Computed properties of Ge4S3Se (Cmmm)

Ge4S3Se was built from Pb4S3Se (Cmmm; itself made from PbS by substitution) by replacing Pb by Ge.

How was it computed?
The geometry is from PBEsol (VASP, 500 eV cutoff) under symmetry constraints. Values from the machine-learned potential PET-OMat-S follow a separate relaxation.

Computing times, on virtual CPUs of a shared server
Method | k-points | One run
PBEsol (VASP) | 7×7×11 | 3.8 min on 2 CPUs
PET-OMat-S | n/a | under 1 s on 1 CPU
One run is the wall time to compute the 8-atom cell from scratch, at fixed geometry with those k-points, plus any analysis of its bands, orbitals and charges, which differs between methods.

A machine-learned potential finds that this structure, once disturbed, distorts and gains at least 24 meV per atom. The formation energy's elemental references include the S8 molecule.

Where are the atoms?
The crystal is orthorhombic, Cmmm (No. 65), with a = 7.630 Å, b = 10.793 Å, c = 3.816 Å. Its sites are S 4e (1/4, 1/4, 0), 2d (0, 0, 1/2); Se 2c (0, 1/2, 1/2); Ge 4g (0.243, 0, 0), 4j (0, 0.2466, 1/2).

What does the calculation predict?
Property | PBEsol | PET-OMat-S
Formation energy (eV/atom) | −0.257 | −0.199
Volume per atom (Å³) | 19.64 | 20.79
Bulk modulus (GPa) | n/a | 60
Highest TO phonon at Γ (cm⁻¹) | n/a | 208

It has no band gap in PBEsol.

What is known of its stability?
The polar vibrations of monochalcogenides of Ge, Sn or Pb are sensitive to the pseudopotential, the basis and, with a narrow gap or none, the k-mesh. Under one functional, two programs can differ on them by tens of cm⁻¹, and even on whether the cell is stable, so a difference between methods needn't come from the functional. At 0 K, local-orbital PBE in the program CP2K finds it unstable, with imaginary vibration at the zone centre (down to 126i cm⁻¹).